Relaxed structures: Ba2ScNbO6

The Nb and Sc atoms of Ba2ScNbO6 were arranged in different patterns on the sites that they share. All patterns used one cell of 20 atoms with 4 of these sites, and the atoms and the lattice relaxed.

Ba2ScNbO6 (P4/mmm), P4/mmm order with 67% unlike pairs, relaxed in PBEsol (Quantum ESPRESSO):
{"group": "P4/mmm", "cell": {"a": 5.811, "c": 4.095}, "sites": [["Ba", "2f", 0, 0.5, 0], ["Nb", "1b", 0, 0, 0.5], ["O", "1a", 0, 0, 0], ["O", "1c", 0.5, 0.5, 0], ["O", "4k", 0.2397, 0.2397, 0.5], ["Sc", "1d", 0.5, 0.5, 0.5]]}

Ba2ScNbO6 (P4/mmm), P4/mmm order with 33% unlike pairs, relaxed in PBEsol (Quantum ESPRESSO):
{"group": "P4/mmm", "cell": {"a": 4.093, "c": 8.259}, "sites": [["Ba", "2g", 0, 0, 0.2695], ["Nb", "1c", 0.5, 0.5, 0], ["O", "2e", 0, 0.5, 0.5], ["O", "2f", 0, 0.5, 0], ["O", "2h", 0.5, 0.5, 0.2348], ["Sc", "1d", 0.5, 0.5, 0.5]]}
